Relaxed structures: W2Mo2SeTe7

Biaxial strain was applied to W2Mo2SeTe7 in the (0001) plane. Positive strain is tensile. The atoms and the rest of the lattice relaxed, so that the only stress is the imposed one.

W2Mo2SeTe7 (P3m1), relaxed in rev-vdW-DF2 (VASP):
{"group": "P3m1", "cell": {"a": 3.504, "c": 27.934}, "sites": [["Mo", "1a", 0, 0, 0.8731], ["Mo", "1c", "2/3", "1/3", 0.1259], ["Se", "1a", 0, 0, 0.5616], ["Te", "1a", 0, 0, 0.0605], ["Te", "1a", 0, 0, 0.1914], ["Te", "1a", 0, 0, 0.6851], ["Te", "1c", "2/3", "1/3", 0.3133], ["Te", "1c", "2/3", "1/3", 0.4448], ["Te", "1c", "2/3", "1/3", 0.8078], ["Te", "1c", "2/3", "1/3", 0.9386], ["W", "1a", 0, 0, 0.379], ["W", "1c", "2/3", "1/3", 0.619]]}

W2Mo2SeTe7 (P3m1), relaxed in optB88-vdW (CP2K):
{"group": "P3m1", "cell": {"a": 3.58, "c": 28.621}, "sites": [["Mo", "1a", 0, 0, 0.8729], ["Mo", "1c", "2/3", "1/3", 0.1263], ["Se", "1a", 0, 0, 0.5624], ["Te", "1a", 0, 0, 0.0624], ["Te", "1a", 0, 0, 0.1902], ["Te", "1a", 0, 0, 0.6825], ["Te", "1c", "2/3", "1/3", 0.3158], ["Te", "1c", "2/3", "1/3", 0.4438], ["Te", "1c", "2/3", "1/3", 0.8091], ["Te", "1c", "2/3", "1/3", 0.9368], ["W", "1a", 0, 0, 0.3798], ["W", "1c", "2/3", "1/3", 0.618]]}

W2Mo2SeTe7 (P3m1), -1% biaxial strain in the (0001) plane, relaxed in rev-vdW-DF2 (VASP):
{"group": "P3m1", "cell": {"a": 3.469, "c": 28.069}, "sites": [["Mo", "1a", 0, 0, 0.8731], ["Mo", "1c", "2/3", "1/3", 0.1259], ["Se", "1a", 0, 0, 0.5614], ["Te", "1a", 0, 0, 0.0604], ["Te", "1a", 0, 0, 0.1915], ["Te", "1a", 0, 0, 0.6852], ["Te", "1c", "2/3", "1/3", 0.3132], ["Te", "1c", "2/3", "1/3", 0.445], ["Te", "1c", "2/3", "1/3", 0.8076], ["Te", "1c", "2/3", "1/3", 0.9387], ["W", "1a", 0, 0, 0.3791], ["W", "1c", "2/3", "1/3", 0.6189]]}

W2Mo2SeTe7 (P3m1), -1% biaxial strain in the (0001) plane, relaxed in optB88-vdW (CP2K):
{"group": "P3m1", "cell": {"a": 3.544, "c": 28.774}, "sites": [["Mo", "1a", 0, 0, 0.8729], ["Mo", "1c", "2/3", "1/3", 0.1262], ["Se", "1a", 0, 0, 0.5624], ["Te", "1a", 0, 0, 0.0623], ["Te", "1a", 0, 0, 0.1902], ["Te", "1a", 0, 0, 0.6826], ["Te", "1c", "2/3", "1/3", 0.3157], ["Te", "1c", "2/3", "1/3", 0.4439], ["Te", "1c", "2/3", "1/3", 0.809], ["Te", "1c", "2/3", "1/3", 0.9369], ["W", "1a", 0, 0, 0.3798], ["W", "1c", "2/3", "1/3", 0.618]]}

W2Mo2SeTe7 (P3m1), -2% biaxial strain in the (0001) plane, relaxed in rev-vdW-DF2 (VASP):
{"group": "P3m1", "cell": {"a": 3.434, "c": 28.216}, "sites": [["Mo", "1a", 0, 0, 0.873], ["Mo", "1c", "2/3", "1/3", 0.1259], ["Se", "1a", 0, 0, 0.5613], ["Te", "1a", 0, 0, 0.0602], ["Te", "1a", 0, 0, 0.1917], ["Te", "1a", 0, 0, 0.6854], ["Te", "1c", "2/3", "1/3", 0.313], ["Te", "1c", "2/3", "1/3", 0.4452], ["Te", "1c", "2/3", "1/3", 0.8073], ["Te", "1c", "2/3", "1/3", 0.9388], ["W", "1a", 0, 0, 0.3791], ["W", "1c", "2/3", "1/3", 0.619]]}

W2Mo2SeTe7 (P3m1), -2% biaxial strain in the (0001) plane, relaxed in optB88-vdW (CP2K):
{"group": "P3m1", "cell": {"a": 3.508, "c": 28.933}, "sites": [["Mo", "1a", 0, 0, 0.8729], ["Mo", "1c", "2/3", "1/3", 0.1262], ["Se", "1a", 0, 0, 0.5623], ["Te", "1a", 0, 0, 0.0622], ["Te", "1a", 0, 0, 0.1904], ["Te", "1a", 0, 0, 0.6828], ["Te", "1c", "2/3", "1/3", 0.3155], ["Te", "1c", "2/3", "1/3", 0.4441], ["Te", "1c", "2/3", "1/3", 0.8088], ["Te", "1c", "2/3", "1/3", 0.9371], ["W", "1a", 0, 0, 0.3798], ["W", "1c", "2/3", "1/3", 0.618]]}

W2Mo2SeTe7 (P3m1), -3% biaxial strain in the (0001) plane, relaxed in rev-vdW-DF2 (VASP):
{"group": "P3m1", "cell": {"a": 3.399, "c": 28.362}, "sites": [["Mo", "1a", 0, 0, 0.873], ["Mo", "1c", "2/3", "1/3", 0.1259], ["Se", "1a", 0, 0, 0.5612], ["Te", "1a", 0, 0, 0.0601], ["Te", "1a", 0, 0, 0.1918], ["Te", "1a", 0, 0, 0.6856], ["Te", "1c", "2/3", "1/3", 0.3129], ["Te", "1c", "2/3", "1/3", 0.4454], ["Te", "1c", "2/3", "1/3", 0.8071], ["Te", "1c", "2/3", "1/3", 0.9389], ["W", "1a", 0, 0, 0.3791], ["W", "1c", "2/3", "1/3", 0.619]]}

W2Mo2SeTe7 (P3m1), -3% biaxial strain in the (0001) plane, relaxed in optB88-vdW (CP2K):
{"group": "P3m1", "cell": {"a": 3.473, "c": 29.088}, "sites": [["Mo", "1a", 0, 0, 0.8728], ["Mo", "1c", "2/3", "1/3", 0.1262], ["Se", "1a", 0, 0, 0.5622], ["Te", "1a", 0, 0, 0.062], ["Te", "1a", 0, 0, 0.1905], ["Te", "1a", 0, 0, 0.6829], ["Te", "1c", "2/3", "1/3", 0.3154], ["Te", "1c", "2/3", "1/3", 0.4443], ["Te", "1c", "2/3", "1/3", 0.8086], ["Te", "1c", "2/3", "1/3", 0.9371], ["W", "1a", 0, 0, 0.3799], ["W", "1c", "2/3", "1/3", 0.6181]]}

W2Mo2SeTe7 (P3m1), -3% biaxial strain in the (0001) plane, other dimensions held, relaxed in rev-vdW-DF2 (VASP):
{"group": "P3m1", "cell": {"a": 3.399, "c": 27.944}, "sites": [["Mo", "1a", 0, 0, 0.8729], ["Mo", "1c", "2/3", "1/3", 0.1259], ["Se", "1a", 0, 0, 0.5603], ["Te", "1a", 0, 0, 0.0592], ["Te", "1a", 0, 0, 0.1927], ["Te", "1a", 0, 0, 0.6865], ["Te", "1c", "2/3", "1/3", 0.312], ["Te", "1c", "2/3", "1/3", 0.4463], ["Te", "1c", "2/3", "1/3", 0.8062], ["Te", "1c", "2/3", "1/3", 0.9397], ["W", "1a", 0, 0, 0.3792], ["W", "1c", "2/3", "1/3", 0.619]]}

W2Mo2SeTe7 (P3m1), -3% biaxial strain in the (0001) plane, other dimensions held, relaxed in optB88-vdW (CP2K):
{"group": "P3m1", "cell": {"a": 3.473, "c": 28.622}, "sites": [["Mo", "1a", 0, 0, 0.8725], ["Mo", "1c", "2/3", "1/3", 0.1261], ["Se", "1a", 0, 0, 0.5615], ["Te", "1a", 0, 0, 0.061], ["Te", "1a", 0, 0, 0.1913], ["Te", "1a", 0, 0, 0.684], ["Te", "1c", "2/3", "1/3", 0.3147], ["Te", "1c", "2/3", "1/3", 0.4455], ["Te", "1c", "2/3", "1/3", 0.8074], ["Te", "1c", "2/3", "1/3", 0.9377], ["W", "1a", 0, 0, 0.3801], ["W", "1c", "2/3", "1/3", 0.6182]]}
